Relaxed structures: TlIn4I5

In TlIn4I5, a fraction x of the I atoms was replaced by Br. Every composition used one cell of 10 atoms with 5 of these sites, and the atoms and the lattice relaxed.

TlIn4I5 (Immm), relaxed in PBEsol (our DFT code):
{"group": "Immm", "cell": {"a": 4.822, "b": 6.821, "c": 24.116}, "sites": [["I", "2d", 0, 0.5, 0], ["I", "4j", 0, 0.5, 0.1995], ["I", "4j", 0, 0.5, 0.3985], ["In", "4i", 0, 0, 0.201], ["In", "4i", 0, 0, 0.4001], ["Tl", "2a", 0, 0, 0]]}

TlIn4I5 (Immm), relaxed in GAM (VASP):
{"group": "Immm", "cell": {"a": 5.163, "b": 7.303, "c": 25.814}, "sites": [["I", "2d", 0, 0.5, 0], ["I", "4j", 0, 0.5, 0.1999], ["I", "4j", 0, 0.5, 0.3996], ["In", "4i", 0, 0, 0.2003], ["In", "4i", 0, 0, 0.4001], ["Tl", "2a", 0, 0, 0]]}

TlIn4I5 (Immm), relaxed in LDA (SIESTA):
{"group": "Immm", "cell": {"a": 4.758, "b": 6.73, "c": 23.79}, "sites": [["I", "2d", 0, 0.5, 0], ["I", "4j", 0, 0.5, 0.1996], ["I", "4j", 0, 0.5, 0.3988], ["In", "4i", 0, 0, 0.2008], ["In", "4i", 0, 0, 0.4002], ["Tl", "2a", 0, 0, 0]]}

TlIn4I4Br (Immm), relaxed in r2SCAN (our DFT code):
{"group": "Immm", "cell": {"a": 4.911, "b": 6.92, "c": 24.352}, "sites": [["Br", "2d", 0, 0.5, 0], ["I", "4j", 0, 0.5, 0.1943], ["I", "4j", 0, 0.5, 0.3974], ["In", "4i", 0, 0, 0.2036], ["In", "4i", 0, 0, 0.4081], ["Tl", "2a", 0, 0, 0]]}

TlIn4I4Br (Immm), relaxed in HSE06 (our DFT code):
{"group": "Immm", "cell": {"a": 4.938, "b": 6.985, "c": 24.646}, "sites": [["Br", "2d", 0, 0.5, 0], ["I", "4j", 0, 0.5, 0.1956], ["I", "4j", 0, 0.5, 0.3981], ["In", "4i", 0, 0, 0.2028], ["In", "4i", 0, 0, 0.407], ["Tl", "2a", 0, 0, 0]]}

TlIn4I2Br3 (Imm2), relaxed in GAM (VASP):
{"group": "Imm2", "cell": {"a": 4.984, "b": 7.086, "c": 24.94}, "sites": [["Br", "2b", 0, 0.5, 0.0025], ["Br", "2b", 0, 0.5, 0.1998], ["Br", "2b", 0, 0.5, 0.3966], ["I", "2b", 0, 0.5, 0.5967], ["I", "2b", 0, 0.5, 0.804], ["In", "2a", 0, 0, 0.2004], ["In", "2a", 0, 0, 0.4091], ["In", "2a", 0, 0, 0.6019], ["In", "2a", 0, 0, 0.7979], ["Tl", "2a", 0, 0, 0.991]]}

TlIn4I2Br3 (Imm2), relaxed in r2SCAN (our DFT code):
{"group": "Imm2", "cell": {"a": 4.818, "b": 6.797, "c": 23.795}, "sites": [["Br", "2b", 0, 0.5, 0.0052], ["Br", "2b", 0, 0.5, 0.1996], ["Br", "2b", 0, 0.5, 0.3935], ["I", "2b", 0, 0.5, 0.5963], ["I", "2b", 0, 0.5, 0.8062], ["In", "2a", 0, 0, 0.2008], ["In", "2a", 0, 0, 0.4105], ["In", "2a", 0, 0, 0.6024], ["In", "2a", 0, 0, 0.7963], ["Tl", "2a", 0, 0, 0.9892]]}

TlIn4I2Br3 (Imm2), relaxed in HSE06 (our DFT code):
{"group": "Imm2", "cell": {"a": 4.841, "b": 6.874, "c": 24.158}, "sites": [["Br", "2b", 0, 0.5, 0.0034], ["Br", "2b", 0, 0.5, 0.1996], ["Br", "2b", 0, 0.5, 0.3953], ["I", "2b", 0, 0.5, 0.5972], ["I", "2b", 0, 0.5, 0.8047], ["In", "2a", 0, 0, 0.2007], ["In", "2a", 0, 0, 0.409], ["In", "2a", 0, 0, 0.602], ["In", "2a", 0, 0, 0.7973], ["Tl", "2a", 0, 0, 0.9909]]}

TlIn4I2Br3 (Imm2), relaxed in LDA (SIESTA):
{"group": "Imm2", "cell": {"a": 4.652, "b": 6.546, "c": 22.91}, "sites": [["Br", "2b", 0, 0.5, 0.0066], ["Br", "2b", 0, 0.5, 0.1996], ["Br", "2b", 0, 0.5, 0.3923], ["I", "2b", 0, 0.5, 0.5953], ["I", "2b", 0, 0.5, 0.8068], ["In", "2a", 0, 0, 0.2008], ["In", "2a", 0, 0, 0.4114], ["In", "2a", 0, 0, 0.603], ["In", "2a", 0, 0, 0.7957], ["Tl", "2a", 0, 0, 0.9886]]}

TlIn4IBr4 (Imm2), relaxed in r2SCAN (our DFT code):
{"group": "Imm2", "cell": {"a": 4.752, "b": 6.728, "c": 23.626}, "sites": [["Br", "2b", 0, 0.5, 0.4034], ["Br", "2b", 0, 0.5, 0.6018], ["Br", "2b", 0, 0.5, 0.7997], ["Br", "2b", 0, 0.5, 0.9951], ["I", "2b", 0, 0.5, 0.1993], ["In", "2a", 0, 0, 0.2009], ["In", "2a", 0, 0, 0.3976], ["In", "2a", 0, 0, 0.5923], ["In", "2a", 0, 0, 0.8072], ["Tl", "2a", 0, 0, 0.0028]]}

TlIn4IBr4 (Imm2), relaxed in HSE06 (our DFT code):
{"group": "Imm2", "cell": {"a": 4.788, "b": 6.8, "c": 23.944}, "sites": [["Br", "2b", 0, 0.5, 0.4024], ["Br", "2b", 0, 0.5, 0.6011], ["Br", "2b", 0, 0.5, 0.8004], ["Br", "2b", 0, 0.5, 0.9963], ["I", "2b", 0, 0.5, 0.1995], ["In", "2a", 0, 0, 0.2006], ["In", "2a", 0, 0, 0.3981], ["In", "2a", 0, 0, 0.5931], ["In", "2a", 0, 0, 0.8065], ["Tl", "2a", 0, 0, 0.002]]}

TlIn4Br5 (Immm), relaxed in r2SCAN (our DFT code):
{"group": "Immm", "cell": {"a": 4.696, "b": 6.64, "c": 23.461}, "sites": [["Br", "2d", 0, 0.5, 0], ["Br", "4j", 0, 0.5, 0.1995], ["Br", "4j", 0, 0.5, 0.3988], ["In", "4i", 0, 0, 0.2007], ["In", "4i", 0, 0, 0.4], ["Tl", "2a", 0, 0, 0]]}

TlIn4Br5 (Immm), relaxed in HSE06 (our DFT code):
{"group": "Immm", "cell": {"a": 4.746, "b": 6.708, "c": 23.726}, "sites": [["Br", "2d", 0, 0.5, 0], ["Br", "4j", 0, 0.5, 0.1996], ["Br", "4j", 0, 0.5, 0.3988], ["In", "4i", 0, 0, 0.2005], ["In", "4i", 0, 0, 0.3999], ["Tl", "2a", 0, 0, 0]]}
